Relaxed structures: CsCl

Hydrostatic pressure was applied to CsCl. The atoms and the lattice relaxed at each pressure.

CsCl (Pm-3m), relaxed in r2SCAN (GPAW):
{"group": "Pm-3m", "cell": {"a": 4.132}, "sites": [["Cl", "1b", 0.5, 0.5, 0.5], ["Cs", "1a", 0, 0, 0]]}

CsCl (Pm-3m), at 1.5 GPa, relaxed in PBEsol (VASP):
{"group": "Pm-3m", "cell": {"a": 3.981}, "sites": [["Cl", "1b", 0.5, 0.5, 0.5], ["Cs", "1a", 0, 0, 0]]}

CsCl (Pm-3m), at 1.5 GPa, relaxed in r2SCAN (GPAW):
{"group": "Pm-3m", "cell": {"a": 4.041}, "sites": [["Cl", "1b", 0.5, 0.5, 0.5], ["Cs", "1a", 0, 0, 0]]}

CsCl (Pm-3m), at 3 GPa, relaxed in PBEsol (VASP):
{"group": "Pm-3m", "cell": {"a": 3.914}, "sites": [["Cl", "1b", 0.5, 0.5, 0.5], ["Cs", "1a", 0, 0, 0]]}

CsCl (Pm-3m), at 3 GPa, relaxed in r2SCAN (GPAW):
{"group": "Pm-3m", "cell": {"a": 3.974}, "sites": [["Cl", "1b", 0.5, 0.5, 0.5], ["Cs", "1a", 0, 0, 0]]}

CsCl (Pm-3m), at 4.5 GPa, relaxed in PBEsol (VASP):
{"group": "Pm-3m", "cell": {"a": 3.862}, "sites": [["Cl", "1b", 0.5, 0.5, 0.5], ["Cs", "1a", 0, 0, 0]]}

CsCl (Pm-3m), at 4.5 GPa, relaxed in r2SCAN (GPAW):
{"group": "Pm-3m", "cell": {"a": 3.92}, "sites": [["Cl", "1b", 0.5, 0.5, 0.5], ["Cs", "1a", 0, 0, 0]]}

CsCl (Pm-3m), at 6 GPa, relaxed in PBEsol (VASP):
{"group": "Pm-3m", "cell": {"a": 3.818}, "sites": [["Cl", "1b", 0.5, 0.5, 0.5], ["Cs", "1a", 0, 0, 0]]}

CsCl (Pm-3m), at 6 GPa, relaxed in LDA (Quantum ESPRESSO):
{"group": "Pm-3m", "cell": {"a": 3.758}, "sites": [["Cl", "1b", 0.5, 0.5, 0.5], ["Cs", "1a", 0, 0, 0]]}

CsCl (Pm-3m), at 6 GPa, relaxed in r2SCAN (GPAW):
{"group": "Pm-3m", "cell": {"a": 3.875}, "sites": [["Cl", "1b", 0.5, 0.5, 0.5], ["Cs", "1a", 0, 0, 0]]}
